Crystal record: CaAu2F8 (C2/m)

This crystal was modelled from MgAu2F8 (C2/m) by replacing Mg by Ca.

We optimised the atoms and lattice with plane-wave r2SCAN+rVV10 in our DFT code, keeping the symmetry. We then ran the hybrid HSE06 (our DFT code) and the hybrid DSH (VASP) on the result. For comparison we relaxed it with rVV10 (our DFT code).

Computing times, on virtual CPUs of a shared AMD EPYC server
Method | k-points | One run
r2SCAN+rVV10 (our DFT code) | 5×5×5 | 60 s on 1 CPU
rVV10 (our DFT code) | 5×5×5 | 35 s on 1 CPU
DSH (VASP) | 3×3×3 | not given
HSE06 (our DFT code) | 3×3×3 | 55 s on 1 CPU
One run is the wall time to compute the 11-atom cell from scratch, at fixed geometry with those k-points, plus any analysis of its bands, orbitals and charges, which differs between methods. One run of DSH (VASP) leaves out the run for its permittivity.

The DSH k-mesh misses a band edge, which was reached by a step of 0.15 eV along the r2SCAN+rVV10 bands. DSH is the doubly screened hybrid on PBE, with full exact exchange at short range, a share 1/ε∞ at long range, and a range that follows from the valence electrons' density. By the cell's electronic permittivity in PBEsol, 1/ε∞ is 37.3%.

{"space_group": "C2/m (No. 12)", "abc_angstrom": [9.596, 6.643, 5.335], "angles": [90, 101.4, 90], "sites": [["F", "4i", 0.1373, 0, 0.7109], ["F", "4i", 0.456, 0, 0.2416], ["F", "8j", 0.1568, 0.2087, 0.2533], ["Ca", "2a", 0, 0, 0], ["Au", "4i", 0.6583, 0, 0.2685]]}

Ca has 6 F at 2.22 to 2.28 Å; Au has 4 F at 1.92 to 1.94 Å.

At 0 K, r2SCAN+rVV10 finds it unstable, with imaginary vibration at the zone centre (down to 38i cm⁻¹).

Property | r2SCAN+rVV10 | HSE06 | rVV10 | DSH
Band gap (eV) | 2.51 | 4.13 | 1.85 | 7.12
Formation energy (eV/atom) | −2.039 | n/a | −1.947 | n/a
Volume per atom (Å³) | 15.15 | n/a | 15.84 | n/a
Highest TO phonon at Γ (cm⁻¹) | 604 | n/a | 564 | n/a

In r2SCAN+rVV10 the gap is nearly direct; the valence edge is mainly F p and Au d; the conduction edge is mainly Au d and F p. BEEF-vdW in the program VASP disagrees on the volume per atom, giving 17.38 Å³.